Relaxed structures: Nb2WCo4Ni

In Nb2WCo4Ni, every Ni atom was replaced by Cu, Ag or Pt. Each began in the structure of Nb2WCo4Ni, and the atoms and the lattice relaxed within its symmetry.

Nb2WCo4Ni (Pmmm), relaxed in PBEsol (GPAW):
{"group": "Pmmm", "cell": {"a": 3.641, "b": 3.657, "c": 7.472}, "sites": [["Co", "1d", 0.5, 0, 0.5], ["Co", "1g", 0, 0.5, 0.5], ["Co", "2t", 0.5, 0.5, 0.2582], ["Nb", "2q", 0, 0, 0.2672], ["Ni", "1b", 0.5, 0, 0], ["W", "1e", 0, 0.5, 0]]}

Nb2WCo4Cu (Pmmm), relaxed in PBEsol (GPAW):
{"group": "Pmmm", "cell": {"a": 3.657, "b": 3.662, "c": 7.516}, "sites": [["Co", "1d", 0.5, 0, 0.5], ["Co", "1g", 0, 0.5, 0.5], ["Co", "2t", 0.5, 0.5, 0.2613], ["Cu", "1b", 0.5, 0, 0], ["Nb", "2q", 0, 0, 0.2695], ["W", "1e", 0, 0.5, 0]]}

Nb2WCo4Ag (Pmmm), relaxed in PBEsol (GPAW):
{"group": "Pmmm", "cell": {"a": 3.722, "b": 3.796, "c": 7.468}, "sites": [["Ag", "1e", 0, 0.5, 0], ["Co", "1d", 0.5, 0, 0.5], ["Co", "1g", 0, 0.5, 0.5], ["Co", "2t", 0.5, 0.5, 0.2646], ["Nb", "2q", 0, 0, 0.2753], ["W", "1b", 0.5, 0, 0]]}

Nb2WCo4Pt (Pmmm), relaxed in PBEsol (GPAW):
{"group": "Pmmm", "cell": {"a": 3.72, "b": 3.777, "c": 7.434}, "sites": [["Co", "1d", 0.5, 0, 0.5], ["Co", "1g", 0, 0.5, 0.5], ["Co", "2t", 0.5, 0.5, 0.2615], ["Nb", "2q", 0, 0, 0.273], ["Pt", "1e", 0, 0.5, 0], ["W", "1b", 0.5, 0, 0]]}

Nb2WCo4Ag (Pmmm), held on the lattice of Nb2WCo4Ni, relaxed in r2SCAN (VASP):
{"group": "Pmmm", "cell": {"a": 3.66, "b": 3.66, "c": 7.52}, "sites": [["Ag", "1b", 0.5, 0, 0], ["Co", "1d", 0.5, 0, 0.5], ["Co", "1g", 0, 0.5, 0.5], ["Co", "2t", 0.5, 0.5, 0.2668], ["Nb", "2q", 0, 0, 0.276], ["W", "1e", 0, 0.5, 0]]}

Nb2WCo4Ag (Pmmm), held on the lattice of Nb2WCo4Ni, relaxed in PBEsol (GPAW):
{"group": "Pmmm", "cell": {"a": 3.641, "b": 3.657, "c": 7.472}, "sites": [["Ag", "1b", 0.5, 0, 0], ["Co", "1d", 0.5, 0, 0.5], ["Co", "1g", 0, 0.5, 0.5], ["Co", "2t", 0.5, 0.5, 0.2658], ["Nb", "2q", 0, 0, 0.2752], ["W", "1e", 0, 0.5, 0]]}
